Trigonal Ba2Au3Sb3O8 from first principles

This crystal was built from Ba2Au3Bi3O8 (R32; itself made from SrPd3O4 by substitution) by replacing Bi by Sb.

We optimised the atoms and lattice with plane-wave PBE in VASP, keeping the symmetry. For comparison we relaxed it with the machine-learned potential MACE-MPA-0.

Computing times, on virtual CPUs of a shared server
Method | k-points | One run
PBE (VASP) | 5×5×5 | 3.4 min on 2 CPUs
MACE-MPA-0 | n/a | under 1 s on 1 CPU
One run is the wall time to compute the 16-atom cell from scratch, at fixed geometry with those k-points, plus any analysis of its bands, orbitals and charges, which differs between methods.

A machine-learned potential finds that this structure, once disturbed, distorts and gains at least 198 meV per atom. The density of states is a broadened average over interpolated bands, and can be 20% or more from the value at the Fermi level itself.

data_Ba2Au3Sb3O8
_symmetry_space_group_name_H-M 'R32'
_symmetry_Int_Tables_number 155
_cell_length_a 9.068
_cell_length_b 9.068
_cell_length_c 11.227
_cell_angle_alpha 90
_cell_angle_beta 90
_cell_angle_gamma 120
loop_
_atom_site_label
_atom_site_fract_x
_atom_site_fract_y
_atom_site_fract_z
O1 0 0 0
O2 0 0.4857 0
O3 0 0.5002 0.5
O4 0 0 0.5
Ba1 0 0 0.2572
Au1 0 0.7517 0.5
Sb1 0 0.2523 0

Property | PBE | MACE-MPA-0
Formation energy (eV/atom) | −1.015 | −1.146
Volume per atom (Å³) | 16.66 | 16.93
Density of states within 0.4 eV of E_F (states/eV per atom) | 0.38 | n/a

It has no band gap in PBE, and the states at the Fermi level are mainly O p and Au d.

At 0 K, MACE-MPA-0 finds it unstable, with imaginary vibration at the zone centre (down to 190i cm⁻¹).